Relaxed structures: Cu2GaBSe4

One point defect at a time was put into Cu2GaBSe4: Ga-on-B antisite; Ga vacancy. The perfect cell has 32 atoms. Its lattice was held, and the atoms relaxed.

A neutral Ga-on-B antisite in Cu2GaBSe4 (I-4), 32-atom cell, relaxed in LDA (GPAW):
{"group": "I-4", "cell": {"a": 7.547, "c": 20.763}, "sites": [["B", "2b", 0, 0, 0.5], ["B", "2c", 0, 0.5, 0.25], ["B", "2d", 0, 0.5, 0.75], ["Cu", "4e", 0, 0, 0.2433], ["Cu", "4f", 0, 0.5, 0.0014], ["Cu", "8g", 0.2383, 0.7574, 0.3716], ["Ga", "2a", 0, 0, 0], ["Ga", "8g", 0.2427, 0.2432, 0.372], ["Se", "8g", 0.0053, 0.7747, 0.444], ["Se", "8g", 0.0057, 0.268, 0.6982], ["Se", "8g", 0.0062, 0.2791, 0.1922], ["Se", "8g", 0.0071, 0.7461, 0.9338]]}

A neutral Ga vacancy in Cu2GaBSe4 (I-4), 32-atom cell, relaxed in LDA (GPAW):
{"group": "I-4", "cell": {"a": 7.547, "c": 20.763}, "sites": [["B", "8g", 0.2419, 0.7475, 0.8777], ["Cu", "4e", 0, 0, 0.2502], ["Cu", "4f", 0, 0.5, 0.5072], ["Cu", "8g", 0.2417, 0.2498, 0.8772], ["Ga", "2b", 0, 0, 0.5], ["Ga", "2c", 0, 0.5, 0.25], ["Ga", "2d", 0, 0.5, 0.75], ["Se", "8g", 0.0223, 0.2433, 0.6804], ["Se", "8g", 0.0243, 0.7408, 0.4322], ["Se", "8g", 0.0255, 0.7632, 0.9351], ["Se", "8g", 0.0258, 0.2428, 0.1807]]}
